Relaxed structures: GeSi8C

In GeSi8C, one Si atom in 40 (site 5 of 8) was replaced by P or As. All runs used one cell of 50 atoms, in which the atoms and the lattice relaxed.

GeSi8C (Imm2), relaxed in HSE06:
{"group": "Imm2", "cell": {"a": 3.696, "b": 3.702, "c": 26.393}, "sites": [["C", "2b", 0, 0.5, 0.0991], ["Ge", "2b", 0, 0.5, 0.6904], ["Si", "2a", 0, 0, 0.0621], ["Si", "2a", 0, 0, 0.245], ["Si", "2a", 0, 0, 0.4566], ["Si", "2a", 0, 0, 0.6358], ["Si", "2a", 0, 0, 0.8507], ["Si", "2b", 0, 0.5, 0.2976], ["Si", "2b", 0, 0.5, 0.5092], ["Si", "2b", 0, 0.5, 0.9036]]}

P substituting for Si (site 5 of 8) in GeSi8C (Imm2), 1 in 40, relaxed in r2SCAN:
50
Lattice="7.4172 -3.698 0 -3.7077 -7.3942 0 -5.5624 -1.8481 -13.1565" pbc="T T T"
Si -0.011 -9.251 -12.002
P -7.416 -9.242 -12.019
Si -3.719 -9.235 -12.039
Si 0.012 -5.554 -12.039
Si -3.696 -5.537 -12.002
Si -5.573 -9.243 -10.641
Si -1.875 -9.237 -10.62
Si -1.832 -5.552 -10.62
Si -5.562 -5.545 -10.625
Si 1.866 -5.546 -10.641
Si -1.838 -11.087 -9.233
Si -5.58 -7.392 -9.23
Si -1.853 -7.394 -9.218
Si 1.873 -7.397 -9.23
Si -1.869 -3.701 -9.233
Si 0 -11.092 -7.819
Si -3.715 -7.404 -7.837
Si 0.008 -7.385 -7.837
Si -3.707 -3.697 -7.819
Si 0 -3.697 -7.847
Si -3.707 -9.247 -6.442
Si 0.006 -9.235 -6.439
Si -3.713 -5.554 -6.439
Si 0 -5.542 -6.442
Si 3.709 -5.546 -6.428
Ge -1.853 -9.244 -5.01
Ge 1.855 -9.243 -5.003
Ge -1.853 -5.545 -5.01
Ge 1.853 -5.542 -5
Ge -1.852 -1.853 -5
Si 1.851 -11.091 -3.562
Si -1.853 -7.394 -3.572
Si 1.859 -7.396 -3.562
Si -1.855 -3.701 -3.559
Si 1.856 -3.694 -3.559
C -3.705 -7.395 -2.606
C -0.001 -7.393 -2.606
C 3.724 -7.404 -2.601
C 0 -3.697 -2.592
C 3.694 -3.689 -2.601
Si 3.708 -9.267 -1.638
Si 0.002 -9.22 -1.638
Si 0.006 -5.564 -1.633
Si 3.709 -5.546 -1.641
Si -0.005 -1.831 -1.633
Si 1.855 -9.243 -0.26
Si 5.559 -5.564 -0.258
Si 1.859 -5.529 -0.258
Si -1.854 -5.555 -0.239
Si 1.855 -1.839 -0.239

P substituting for Si (site 5 of 8) in GeSi8C (Imm2), 1 in 40, relaxed in PBEsol:
50
Lattice="7.3953 -3.6896 0 -3.6977 -7.3793 0 -5.5465 -1.8449 -13.121" pbc="T T T"
P -7.395 -9.224 -11.999
Si -3.712 -9.215 -12.018
Si -0.014 -9.233 -11.976
Si -3.684 -5.526 -11.976
Si 0.014 -5.544 -12.018
Si -5.561 -9.224 -10.62
Si -1.876 -9.217 -10.595
Si -5.547 -5.535 -10.601
Si -1.822 -5.542 -10.595
Si 1.864 -5.534 -10.62
Si -1.832 -11.065 -9.21
Si -5.567 -7.378 -9.207
Si -1.849 -7.379 -9.192
Si 1.869 -7.38 -9.207
Si -1.865 -3.693 -9.21
Si -0.002 -11.069 -7.792
Si -3.707 -7.39 -7.813
Si 0.009 -7.369 -7.813
Si -3.696 -3.69 -7.792
Si 0 -3.69 -7.825
Si -3.697 -9.229 -6.418
Si 0.006 -9.215 -6.415
Si -3.704 -5.544 -6.415
Si -0.001 -5.53 -6.418
Si 3.698 -5.534 -6.403
Ge -1.849 -9.225 -4.983
Ge 1.849 -9.224 -4.974
Ge -1.849 -5.534 -4.983
Ge 1.846 -5.531 -4.973
Ge -1.846 -1.848 -4.973
Si 1.844 -11.067 -3.528
Si -1.849 -7.379 -3.54
Si 1.854 -7.382 -3.528
Si -1.848 -3.693 -3.527
Si 1.848 -3.686 -3.527
C -3.696 -7.381 -2.596
C -0.002 -7.378 -2.596
C 3.713 -7.389 -2.591
C 0 -3.69 -2.583
C 3.682 -3.68 -2.591
Si 0.001 -9.202 -1.654
Si 3.696 -9.246 -1.654
Si 3.698 -5.534 -1.658
Si 0.005 -5.551 -1.649
Si -0.005 -1.829 -1.649
Si 1.849 -9.224 -0.272
Si 5.541 -5.555 -0.271
Si 1.854 -5.514 -0.271
Si -1.849 -5.544 -0.249
Si 1.849 -1.835 -0.249

P substituting for Si (site 5 of 8) in GeSi8C (Imm2), 1 in 40, relaxed in HSE06:
50
Lattice="7.4118 -3.6895 0 -3.7039 -7.3751 0 -5.5579 -1.8428 -13.1449" pbc="T T T"
P -7.409 -9.218 -12.014
Si -3.715 -9.211 -12.034
Si -0.01 -9.228 -11.994
Si -3.692 -5.523 -11.994
Si 0.013 -5.54 -12.034
Si -5.569 -9.219 -10.638
Si -1.874 -9.213 -10.615
Si -5.557 -5.531 -10.619
Si -1.828 -5.538 -10.615
Si 1.867 -5.532 -10.638
Si -1.834 -11.059 -9.227
Si -5.576 -7.373 -9.225
Si -1.851 -7.375 -9.211
Si 1.873 -7.378 -9.225
Si -1.868 -3.692 -9.227
Si 0.001 -11.064 -7.813
Si -3.712 -7.385 -7.832
Si 0.009 -7.366 -7.832
Si -3.703 -3.687 -7.813
Si 0.001 -3.688 -7.844
Si -3.703 -9.224 -6.435
Si 0.008 -9.211 -6.433
Si -3.71 -5.54 -6.433
Si 0.001 -5.527 -6.435
Si 3.707 -5.533 -6.421
Ge -1.851 -9.22 -5.001
Ge 1.855 -9.22 -4.992
Ge -1.852 -5.531 -5.001
Ge 1.851 -5.528 -4.991
Ge -1.85 -1.848 -4.991
Si -1.851 -7.375 -3.555
Si 1.852 -11.063 -3.545
Si 1.858 -7.378 -3.545
Si -1.853 -3.691 -3.542
Si 1.854 -3.685 -3.542
C -3.701 -7.376 -2.6
C -0.001 -7.375 -2.6
C 3.721 -7.386 -2.594
C 0.001 -3.688 -2.585
C 3.692 -3.679 -2.594
Si 0.003 -9.198 -1.641
Si 3.706 -9.243 -1.641
Si 0.007 -5.549 -1.636
Si 3.707 -5.533 -1.644
Si -0.005 -1.827 -1.636
Si 1.855 -9.22 -0.267
Si 5.555 -5.551 -0.265
Si 1.859 -5.514 -0.265
Si -1.852 -5.54 -0.244
Si 1.853 -1.836 -0.244

As substituting for Si (site 5 of 8) in GeSi8C (Imm2), 1 in 40, relaxed in r2SCAN:
50
Lattice="7.4339 -3.7047 0 -3.7159 -7.4073 0 -5.5749 -1.8513 -13.1766" pbc="T T T"
Si -3.71 -9.256 -12.056
Si -0.006 -5.559 -12.056
As -7.432 -9.259 -12.034
Si -0.004 -9.251 -12.024
Si -3.711 -5.564 -12.024
Si -5.523 -9.259 -10.61
Si -1.867 -9.254 -10.638
Si -5.574 -5.555 -10.643
Si -1.848 -5.561 -10.638
Si 1.808 -5.556 -10.61
Si -1.851 -11.097 -9.231
Si -5.581 -7.394 -9.23
Si -1.858 -7.408 -9.233
Si 1.866 -7.421 -9.23
Si -1.864 -3.718 -9.231
Si 0.001 -11.113 -7.83
Si -3.715 -7.41 -7.839
Si 0 -7.405 -7.839
Si -3.716 -3.702 -7.83
Si 0 -3.704 -7.84
Si -3.717 -9.259 -6.445
Si 0.003 -9.257 -6.444
Si -3.718 -5.558 -6.444
Si 0.002 -5.556 -6.445
Si 3.717 -5.556 -6.438
Ge -1.858 -9.26 -5.016
Ge 1.859 -9.26 -5.012
Ge -1.857 -5.555 -5.016
Ge 1.858 -5.553 -5.01
Ge -1.857 -1.855 -5.01
Si 1.859 -11.112 -3.573
Si -1.858 -7.408 -3.578
Si 1.86 -7.408 -3.573
Si -1.861 -3.707 -3.57
Si 1.862 -3.701 -3.57
C -3.712 -7.408 -2.615
C -0.003 -7.407 -2.615
C 3.722 -7.412 -2.613
C 0 -3.704 -2.61
C 3.713 -3.7 -2.613
Si 3.708 -9.272 -1.652
Si 0.011 -9.247 -1.652
Si 0.012 -5.565 -1.649
Si 3.717 -5.556 -1.646
Si -0.011 -1.843 -1.649
Si 1.859 -9.26 -0.26
Si 5.572 -5.563 -0.262
Si -1.858 -5.508 -0.283
Si 1.862 -5.55 -0.262
Si 1.859 -1.9 -0.283

As substituting for Si (site 5 of 8) in GeSi8C (Imm2), 1 in 40, relaxed in PBEsol:
50
Lattice="7.4123 -3.6967 0 -3.7061 -7.3932 0 -5.5592 -1.8483 -13.1403" pbc="T T T"
As -7.412 -9.242 -12.012
Si -3.701 -9.237 -12.035
Si -0.007 -9.232 -11.998
Si -3.699 -5.555 -11.998
Si -0.005 -5.549 -12.035
Si -5.507 -9.241 -10.585
Si -1.866 -9.236 -10.613
Si -1.84 -5.551 -10.613
Si -5.559 -5.545 -10.618
Si 1.801 -5.545 -10.585
Si -1.846 -11.075 -9.207
Si -5.567 -7.38 -9.205
Si -1.853 -7.393 -9.208
Si 1.861 -7.407 -9.205
Si -1.86 -3.712 -9.207
Si -0.001 -11.091 -7.803
Si -3.706 -7.396 -7.814
Si 0 -7.39 -7.814
Si -3.705 -3.695 -7.803
Si 0 -3.697 -7.815
Si -3.707 -9.242 -6.421
Si 0.002 -9.238 -6.419
Si -3.708 -5.548 -6.419
Si 0.001 -5.545 -6.421
Si 3.706 -5.545 -6.412
Ge -1.854 -9.242 -4.988
Ge 1.853 -9.242 -4.983
Ge -1.852 -5.545 -4.988
Ge 1.852 -5.542 -4.981
Ge -1.852 -1.851 -4.981
Si 1.852 -11.09 -3.539
Si -1.853 -7.393 -3.545
Si 1.855 -7.394 -3.539
Si -1.855 -3.7 -3.538
Si 1.855 -3.693 -3.538
C -3.702 -7.394 -2.606
C -0.004 -7.392 -2.606
C 3.711 -7.398 -2.604
C 0 -3.697 -2.602
C 3.701 -3.692 -2.604
Si 3.696 -9.253 -1.669
Si 0.01 -9.23 -1.669
Si 0.012 -5.553 -1.666
Si 3.706 -5.545 -1.664
Si -0.012 -1.841 -1.666
Si 1.853 -9.242 -0.272
Si 5.555 -5.554 -0.274
Si -1.853 -5.495 -0.295
Si 1.857 -5.536 -0.274
Si 1.853 -1.899 -0.295

As substituting for Si (site 5 of 8) in GeSi8C (Imm2), 1 in 40, relaxed in HSE06:
50
Lattice="7.4287 -3.696 0 -3.7122 -7.3879 0 -5.5704 -1.8459 -13.1652" pbc="T T T"
Si -3.705 -9.232 -12.051
Si -0.005 -5.545 -12.051
As -7.426 -9.234 -12.029
Si -0.004 -9.227 -12.016
Si -3.707 -5.55 -12.016
Si -5.519 -9.235 -10.607
Si -1.865 -9.23 -10.633
Si -5.57 -5.54 -10.638
Si -1.845 -5.547 -10.633
Si 1.808 -5.542 -10.607
Si -1.848 -11.068 -9.225
Si -5.576 -7.375 -9.224
Si -1.855 -7.388 -9.227
Si 1.866 -7.402 -9.224
Si -1.863 -3.708 -9.225
Si 0.002 -11.085 -7.825
Si -3.712 -7.391 -7.834
Si 0.001 -7.386 -7.834
Si -3.713 -3.692 -7.825
Si 0.001 -3.694 -7.836
Si -3.713 -9.236 -6.439
Si 0.004 -9.233 -6.438
Si -3.715 -5.544 -6.438
Si 0.003 -5.541 -6.439
Si 3.715 -5.542 -6.431
Ge -1.855 -9.236 -5.007
Ge 1.859 -9.236 -5.002
Ge -1.855 -5.54 -5.007
Ge 1.857 -5.539 -5
Ge -1.855 -1.85 -5
Si 1.859 -11.084 -3.555
Si -1.855 -7.388 -3.562
Si 1.859 -7.389 -3.555
Si -1.859 -3.698 -3.553
Si 1.861 -3.691 -3.553
C -3.708 -7.389 -2.61
C -0.002 -7.388 -2.61
C 3.72 -7.394 -2.607
C 0.001 -3.694 -2.603
C 3.711 -3.691 -2.607
Si 0.012 -9.224 -1.655
Si 3.706 -9.248 -1.655
Si 0.013 -5.55 -1.652
Si -0.011 -1.839 -1.652
Si 3.715 -5.542 -1.649
Si 1.859 -9.236 -0.266
Si -1.856 -5.493 -0.288
Si 1.862 -5.535 -0.268
Si 5.569 -5.55 -0.268
Si 1.857 -1.896 -0.288
